Relaxed structures: Fe16Al15Pt

A second Pt atom was put on Al sites at different distances from the first, in Pt-doped FeAl. All runs used one cell of 32 atoms, in which the atoms and the lattice relaxed.

Fe16Al15Pt (Fm-3m), spin-polarized, relaxed in PBEsol:
{"group": "Fm-3m", "cell": {"a": 11.405}, "sites": [["Al", "4b", 0, 0, 0.5], ["Al", "8c", 0.25, 0.25, 0.25], ["Al", "24d", 0, 0.25, 0.25], ["Al", "24e", 0, 0, 0.2481], ["Fe", "32f", 0.1248, 0.1248, 0.3752], ["Fe", "32f", 0.1265, 0.1265, 0.1265], ["Pt", "4a", 0, 0, 0]]}

Fe8Al7Pt (I4/mmm), close pair, spin-polarized, relaxed in PBEsol:
{"group": "I4/mmm", "cell": {"a": 7.771, "c": 12.805}, "sites": [["Al", "4e", 0, 0, 0.3931], ["Al", "8g", 0, 0.5, 0.1459], ["Al", "16m", 0.2455, 0.2455, 0.1281], ["Fe", "8i", 0, 0.2864, 0], ["Fe", "8j", 0, 0.2725, 0.5], ["Fe", "16n", 0, 0.2304, 0.2557], ["Pt", "4e", 0, 0, 0.1059]]}

Fe8Al7Pt (Cmmm), middle pair, spin-polarized, relaxed in PBEsol:
{"group": "Cmmm", "cell": {"a": 8.061, "b": 11.46, "c": 4.046}, "sites": [["Al", "2a", 0, 0, 0], ["Al", "4f", 0.25, 0.25, 0.5], ["Al", "4h", 0.2463, 0.5, 0.5], ["Al", "4i", 0, 0.2509, 0], ["Fe", "4j", 0, 0.1237, 0.5], ["Fe", "4j", 0, 0.3721, 0.5], ["Fe", "8p", 0.2471, 0.1264, 0], ["Pt", "2b", 0, 0.5, 0]]}

Fe8Al7Pt (Fd-3m), far pair, spin-polarized, relaxed in PBEsol (doubtful):
{"group": "Fd-3m", "origin": 2, "cell": {"a": 11.46}, "sites": [["Al", "8b", 0.125, 0.125, 0.625], ["Al", "48f", 0.1218, 0.375, 0.375], ["Fe", "16c", 0, 0, 0], ["Fe", "16d", 0, 0, 0.5], ["Fe", "32e", 0.0035, 0.0035, 0.7465], ["Pt", "8a", 0.125, 0.125, 0.125]]}
